Y4HfC3N2 (Cm)

This crystal was derived from Y4HfN5 (I4) by replacing 60% of the N by C in an ordered pattern.

How was it computed?
The geometry is from r2SCAN (VASP, 520 eV cutoff) under symmetry constraints. Single-point runs followed with the hybrid HSE06 (VASP). Values from PBEsol (VASP) follow a separate relaxation.

Computing times, on virtual CPUs of a shared Intel Xeon server
Method | k-points | One run
r2SCAN (VASP) | 8×8×8 | 3.2 min on 16 CPUs
PBEsol (VASP) | 8×8×8 | 5 min on 6 CPUs
TPSS (VASP) | 8×8×8 | 4.8 min on 8 CPUs
HSE06 (VASP) | 8×8×8 | 5.9 h on 16 CPUs
One run is the wall time to compute the 10-atom cell from scratch, at fixed geometry with those k-points, plus any analysis of its bands, orbitals and charges, which differs between methods. HSE06 (VASP) takes its exact exchange from every second k-point along each axis.

The formation energy's elemental references include diamond-cubic C. HSE06 tends to make a metal's bands too wide and its moments too large, so a GGA is often nearer to measurement. The density of states is a broadened average over interpolated bands, and can be 20% or more from the value at the Fermi level itself.

What does the calculation predict?
Property | r2SCAN | HSE06 | PBEsol
Formation energy (eV/atom) | −1.034 | n/a | −0.897
Volume per atom (Å³) | 14.85 | n/a | 14.43
Density of states within 0.4 eV of E_F (states/eV per atom) | 0.47 | 0.39 | 0.48

It has no band gap in r2SCAN, and the states at the Fermi level are mainly C p and Y d. It has none in HSE06 either. GAM in the program VASP disagrees on the formation energy, giving −0.185 eV/atom.

What is known of its stability?
At 0 K, the machine-learned potential PET-OMat-S finds it unstable, with imaginary vibration at the zone centre (down to 119i cm⁻¹).

Where are the atoms?
data_Y4HfC3N2
_symmetry_space_group_name_H-M 'Cm'
_symmetry_Int_Tables_number 8
_cell_length_a 10.985
_cell_length_b 4.922
_cell_length_c 7.741
_cell_angle_alpha 90
_cell_angle_beta 134.8
_cell_angle_gamma 90
loop_
_atom_site_label
_atom_site_fract_x
_atom_site_fract_y
_atom_site_fract_z
N1 0.0038 0 0.0041
C1 0.2189 0 0.6269
C2 0.4071 0 0.1882
N2 0.7819 0 0.3742
C3 0.5903 0 0.8096
Y1 0.7107 0 0.6081
Y2 0.9007 0 0.1992
Y3 0.2938 0 0.389
Y4 0.0919 0 0.7942
Hf1 0.5041 0 0.0065